Computed properties of Ca2FeCo3Si2P2 (C2)

This crystal was built from CaCo2SiP (I4mm) by replacing 25% of the Co by Fe in an ordered pattern.

How was it computed?
r2SCAN: meta-GGA DFT, gave the structure
PBEsol: plane-wave DFT, relaxed for itself
MACE-MPA-0: machine-learned potential, relaxed for itself

Computing times, on virtual CPUs of a shared AMD EPYC server
Method | k-points | One run
r2SCAN | 6×6×6 | 1.8 min on 1 CPU
PBEsol | 6×6×6 | 64 s on 1 CPU
r2SCAN (second run) | 6×6×6 | 68 s on 1 CPU
MACE-MPA-0 | n/a | under 1 s on 1 CPU
PBEsol+DMFT (w2dynamics) | 8×6×8 | not given
One run is the wall time to compute the 10-atom cell from scratch, at fixed geometry with those k-points, plus any analysis of its bands, orbitals and charges, which differs between methods. DMFT's k-points and times are for primitive cells, which can have fewer atoms, and one run covers its bands and all the iterations of its loop.

The properties listed below are for a state with no moment on Co or Fe. The formation energy's elemental references include orthorhombic P. The density of states is a broadened average over interpolated bands, and can be 20% or more from the value at the Fermi level itself.

Where are the atoms?
Monoclinic, C2 (No. 5), with a = 5.395 Å, b = 9.797 Å, c = 5.397 Å, β = 90.0°
Si 4c (0.252, 0.615, 0.247)
P 4c (0.247, 0.880, 0.247)
Ca 4c (0.250, 0.250, 0.252)
Fe 2a (0, 0.993, 0)
Co 2b (0, 0.495, 1/2), 2a (0, 0.494, 0), 2b (0, 0.994, 1/2)

What is known of its stability?
At 0 K, r2SCAN finds no imaginary vibration at the zone centre. Its r2SCAN energy of mixing from CaCo2SiP and CaFe2SiP in the I4mm structure is −16 meV/atom.

What does the calculation predict?
Property | Method and value
Formation energy (eV/atom) | r2SCAN gives −0.690, PBEsol gives −0.836, MACE-MPA-0 gives −0.752
Volume per atom (Å³) | r2SCAN gives 14.26, PBEsol gives 13.97, MACE-MPA-0 gives 14.73
Bulk modulus (GPa) | PBEsol gives 129, MACE-MPA-0 gives 95
Density of states within 0.4 eV of E_F (states/eV per atom) | r2SCAN gives 0.46, PBEsol gives 0.54
Shear modulus (GPa) | PBEsol gives 96, MACE-MPA-0 gives 71
Debye temperature from elasticity (K) | PBEsol gives 590, MACE-MPA-0 gives 513

It has no band gap in r2SCAN. Dynamical mean-field theory (PBEsol+DMFT in w2dynamics; U = 7.3 eV and J = 0.88 eV on Co d; U = 6.6 eV and J = 0.82 eV on Fe d; a static U of 2 eV on P p) describes the paramagnet at 600 K. Such results depend on U and J, and some true Mott insulators stay metals. The paramagnet is a Fermi liquid. It has a mass enhancement of 1.3 and no large unscreened d moment.